Relaxed structures: GaAs

One point defect at a time was put into GaAs: As vacancy; Ga vacancy; As-on-Ga antisite. The perfect cell has 32 atoms. Its lattice was held, and the atoms relaxed.

A neutral As vacancy in GaAs (F-43m), 32-atom cell, spin-polarized, relaxed in PBE (VASP):
{"group": "I-43m", "cell": {"a": 11.495}, "sites": [["As", "6b", 0, 0, 0.5], ["As", "24g", 0, 0.2471, 0.2471], ["Ga", "8c", 0.1139, 0.1139, 0.8861], ["Ga", "24g", 0.126, 0.3738, 0.6262]]}

A neutral Ga vacancy in GaAs (F-43m), 32-atom cell, spin-polarized, relaxed in PBE (VASP):
{"group": "I-43m", "cell": {"a": 11.495}, "sites": [["As", "8c", 0.1146, 0.1146, 0.1146], ["As", "24g", 0.1256, 0.1256, 0.6263], ["Ga", "6b", 0, 0, 0.5], ["Ga", "24g", 0.0032, 0.2462, 0.2462]]}

A neutral As-on-Ga antisite in GaAs (F-43m), 32-atom cell, relaxed in PBE (VASP):
{"group": "I-43m", "cell": {"a": 11.495}, "sites": [["As", "2a", 0, 0, 0], ["As", "8c", 0.1313, 0.1313, 0.1313], ["As", "24g", 0.1242, 0.1242, 0.625], ["Ga", "6b", 0, 0, 0.5], ["Ga", "24g", 0.0005, 0.2518, 0.7482]]}
